Trigonal MgZn4CuO6 from first principles

This crystal was built from MgZn5O6 (P3m1; itself made from ZnO by substitution) by replacing 20% of the Zn by Cd in an ordered pattern, then replacing Cd by Cu.

PBE: plane-wave DFT, gave the structure
MACE-MPA-0: machine-learned potential, relaxed for itself
r2SCAN: meta-GGA DFT, at the PBE geometry

Computing times, on virtual CPUs of a shared Intel Xeon (Granite Rapids) server
Method | k-points | One run
PBE | 11×11×2 | 3.4 min on 2 CPUs
r2SCAN | 11×11×2 | 7.4 min on 1 CPU
MACE-MPA-0 | n/a | under 1 s on 1 CPU
One run is the wall time to compute the 12-atom cell from scratch, at fixed geometry with those k-points, plus any analysis of its bands, orbitals and charges, which differs between methods.

The density of states is a broadened average over interpolated bands, and can be 20% or more from the value at the Fermi level itself. PBE often misses the gap of magnetic compounds like this one. The spins were started parallel, and another order may lie lower.

Trigonal, P3m1 (No. 156), with a = 3.275 Å, c = 15.766 Å
O 1b (1/3, 2/3, 0.7050), 1a (0, 0, 0.8705), 1b (1/3, 2/3, 0.3754), 1a (0, 0, 0.5389), 1b (1/3, 2/3, 0.0390), 1a (0, 0, 0.2068)
Mg 1b (1/3, 2/3, 0.5028)
Cu 1b (1/3, 2/3, 0.8343)
Zn 1a (0, 0, 0.9986), 1a (0, 0, 0.6665), 1b (1/3, 2/3, 0.1670), 1a (0, 0, 0.3346)

Formation energy (eV/atom): PBE gives −1.435
Spin moment per atom (μB): PBE gives 0.04, r2SCAN gives 0.08
Volume per atom (Å³): PBE gives 12.21, MACE-MPA-0 gives 12.27
Bulk modulus (GPa): MACE-MPA-0 gives 127
Density of states within 0.4 eV of E_F (states/eV per atom): PBE gives 0.24, r2SCAN gives 0.19

It has no band gap in PBE, and the states at the Fermi level are mainly Cu d and O p.

At 0 K, MACE-MPA-0 finds no imaginary vibration in a supercell of 48 atoms.